PtCdPb (P-42m)

This crystal was derived from PtCdPb (F-43m; itself made from PtIn2 by substitution) by rearranging the Cd and Pb atoms into a pattern of space group P-42m.

VASP relaxed the cell in PBE, with PBE PAW potentials (Cd, Pt, Pb_d), a 450 eV cutoff, Gaussian smearing of 0.1 eV. A copy was also relaxed with the machine-learned potential SevenNet-l3i5.

Computing times, on virtual CPUs of a shared server
Method | k-points | One run
PBE (VASP) | 5×5×5 | 4.3 min on 1 CPU
SevenNet-l3i5 | n/a | under 1 s on 1 CPU
One run is the wall time to compute the 12-atom cell from scratch, at fixed geometry with those k-points, plus any analysis of its bands, orbitals and charges, which differs between methods.

The density of states is a broadened average over interpolated bands, and can be 20% or more from the value at the Fermi level itself.

Method | Formation energy (eV/atom) | Volume per atom (Å³) | Bulk modulus (GPa) | Density of states within 0.4 eV of E_F (states/eV per atom)
PBE | −0.206 | 24.29 | n/a | 0.44
SevenNet-l3i5 | −0.230 | 24.71 | 65 | n/a

It has no band gap in PBE.

At 0 K, SevenNet-l3i5 finds no imaginary vibration at the zone centre. In PBE another ordering, of space group F-43m, lies 27 meV/atom lower.

The crystal is tetragonal, P-42m (No. 111), with a = 6.646 Å, c = 6.600 Å. Its sites are Cd 1d (1/2, 1/2, 0), 2f (0, 1/2, 1/2), 1c (0, 0, 1/2); Pb 1a (0, 0, 0), 2e (0, 1/2, 0), 1b (1/2, 1/2, 1/2); Pt 4n (0.252, 0.252, 0.254).